Relaxed structures: V2WSi2

Films of V2WSi2 with (100) faces were cut to different thicknesses. Each has the bulk's composition, and bare surfaces. Indices refer to the conventional cell of the ordered crystal (P4/mbm). The in-plane lattice was held at the bulk's, and all atoms relaxed.

The (100) surface of V2WSi2 (P4/mbm), 9.7 Å film, relaxed in r2SCAN:
15
Lattice="6.4427 0 0 0 3.2194 0 0 0 21.588" pbc="T T F"
Si 2.432 1.61 6.61
V 4.599 0 6.74
W 0.021 1.61 7.539
Si 4.046 1.61 8.411
V 2.172 0 8.724
V 5.359 0 9.706
Si 0.818 1.61 9.946
W 3.221 1.61 10.794
Si 5.625 1.61 11.642
V 1.084 0 11.882
V 4.271 0 12.864
Si 2.397 1.61 13.177
W 6.422 1.61 14.049
V 1.844 0 14.848
Si 4.01 1.61 14.978

The (100) surface of V2WSi2 (P4/mbm), 9.7 Å film, relaxed in PBEsol:
15
Lattice="6.4359 0 0 0 3.1912 0 0 0 21.588" pbc="T T F"
Si 2.43 1.596 6.606
V 4.606 0 6.744
W 0.022 1.596 7.546
Si 4.044 1.596 8.417
V 2.178 0 8.72
V 5.362 0 9.7
Si 0.822 1.596 9.947
W 3.218 1.596 10.794
Si 5.614 1.596 11.641
V 1.074 0 11.888
V 4.258 0 12.868
Si 2.392 1.596 13.171
W 6.414 1.596 14.042
V 1.83 0 14.844
Si 4.006 1.596 14.982

The (100) surface of V2WSi2 (P4/mbm), 12.9 Å film, relaxed in r2SCAN:
20
Lattice="6.4427 0 0 0 3.2194 0 0 0 24.8061" pbc="T T F"
Si 2.402 1.61 6.609
V 4.56 0 6.748
W 6.431 1.61 7.541
Si 4.012 1.61 8.416
V 2.137 0 8.722
V 5.323 0 9.71
Si 0.784 1.61 9.949
W 3.179 1.61 10.79
Si 5.569 1.61 11.624
V 1.037 0 11.903
V 4.258 0 12.903
Si 2.347 1.61 13.182
W 6.401 1.61 14.016
Si 4.005 1.61 14.858
V 2.102 0 15.096
V 5.358 0 16.084
Si 0.791 1.61 16.39
W 3.21 1.61 17.265
V 1.339 0 18.059
Si 5.624 1.61 18.197

The (100) surface of V2WSi2 (P4/mbm), 12.9 Å film, relaxed in PBEsol:
20
Lattice="6.4359 0 0 0 3.1912 0 0 0 24.8061" pbc="T T F"
Si 2.398 1.596 6.604
V 4.566 0 6.752
W 6.425 1.596 7.552
Si 4.006 1.596 8.423
V 2.136 0 8.711
V 5.321 0 9.706
Si 0.788 1.596 9.951
W 3.174 1.596 10.792
Si 5.557 1.596 11.626
V 1.025 0 11.902
V 4.243 0 12.904
Si 2.339 1.596 13.18
W 6.392 1.596 14.014
Si 4.006 1.596 14.855
V 2.103 0 15.101
V 5.354 0 16.095
Si 0.788 1.596 16.383
W 3.207 1.596 17.254
V 1.348 0 18.054
Si 5.616 1.596 18.202

The (100) surface of V2WSi2 (P4/mbm), 16.1 Å film, relaxed in r2SCAN:
25
Lattice="6.4427 0 0 0 3.2194 0 0 0 28.0243" pbc="T T F"
Si 2.442 1.61 6.61
V 4.604 0 6.744
W 0.029 1.61 7.542
Si 4.056 1.61 8.416
V 2.187 0 8.721
V 5.369 0 9.715
Si 0.828 1.61 9.946
W 3.219 1.61 10.788
Si 5.61 1.61 11.628
V 1.083 0 11.894
V 4.297 0 12.92
Si 2.384 1.61 13.182
W 0 1.61 14.012
Si 4.058 1.61 14.842
V 2.146 0 15.104
V 5.359 0 16.13
Si 0.833 1.61 16.396
W 3.224 1.61 17.236
Si 5.615 1.61 18.078
V 1.074 0 18.31
V 4.256 0 19.304
Si 2.386 1.61 19.609
W 6.414 1.61 20.482
V 1.839 0 21.28
Si 4 1.61 21.415

The (100) surface of V2WSi2 (P4/mbm), 16.1 Å film, relaxed in PBEsol:
25
Lattice="6.4359 0 0 0 3.1912 0 0 0 28.0243" pbc="T T F"
Si 2.439 1.596 6.609
V 4.61 0 6.752
W 0.031 1.596 7.553
Si 4.052 1.596 8.425
V 2.188 0 8.717
V 5.366 0 9.712
Si 0.831 1.596 9.948
W 3.216 1.596 10.793
Si 5.601 1.596 11.632
V 1.075 0 11.89
V 4.289 0 12.921
Si 2.377 1.596 13.18
W 0 1.596 14.012
Si 4.059 1.596 14.844
V 2.147 0 15.103
V 5.361 0 16.134
Si 0.835 1.596 16.392
W 3.22 1.596 17.232
Si 5.605 1.596 18.076
V 1.07 0 18.312
V 4.248 0 19.307
Si 2.384 1.596 19.599
W 6.405 1.596 20.471
V 1.826 0 21.272
Si 3.997 1.596 21.415

The (100) surface of V2WSi2 (P4/mbm), 19.3 Å film, relaxed in r2SCAN:
30
Lattice="6.4427 0 0 0 3.2194 0 0 0 31.2425" pbc="T T F"
Si 2.412 1.61 6.607
V 4.575 0 6.741
W 6.44 1.61 7.539
Si 4.026 1.61 8.413
V 2.157 0 8.719
V 5.338 0 9.71
Si 0.798 1.61 9.943
W 3.191 1.61 10.788
Si 5.582 1.61 11.626
V 1.057 0 11.891
V 4.269 0 12.923
Si 2.357 1.61 13.18
W 6.416 1.61 14.008
Si 4.031 1.61 14.847
V 2.113 0 15.094
V 5.334 0 16.148
Si 0.81 1.61 16.395
W 3.195 1.61 17.234
Si 5.578 1.61 18.063
V 1.048 0 18.319
V 4.278 0 19.352
Si 2.361 1.61 19.616
W 6.412 1.61 20.455
Si 4.019 1.61 21.299
V 2.116 0 21.533
V 5.378 0 22.523
Si 0.804 1.61 22.83
W 3.219 1.61 23.703
V 1.354 0 24.501
Si 5.634 1.61 24.635

The (100) surface of V2WSi2 (P4/mbm), 19.3 Å film, relaxed in PBEsol:
30
Lattice="6.4359 0 0 0 3.1912 0 0 0 31.2425" pbc="T T F"
Si 2.409 1.596 6.606
V 4.581 0 6.749
W 6.435 1.596 7.551
Si 4.021 1.596 8.422
V 2.157 0 8.714
V 5.335 0 9.708
Si 0.802 1.596 9.946
W 3.188 1.596 10.792
Si 5.572 1.596 11.631
V 1.046 0 11.888
V 4.262 0 12.929
Si 2.35 1.596 13.176
W 6.409 1.596 14.011
Si 4.029 1.596 14.852
V 2.11 0 15.088
V 5.328 0 16.155
Si 0.811 1.596 16.391
W 3.191 1.596 17.232
Si 5.568 1.596 18.066
V 1.044 0 18.314
V 4.264 0 19.355
Si 2.354 1.596 19.612
W 6.406 1.596 20.451
Si 4.02 1.596 21.296
V 2.117 0 21.535
V 5.375 0 22.529
Si 0.803 1.596 22.821
W 3.217 1.596 23.692
V 1.363 0 24.494
Si 5.627 1.596 24.637
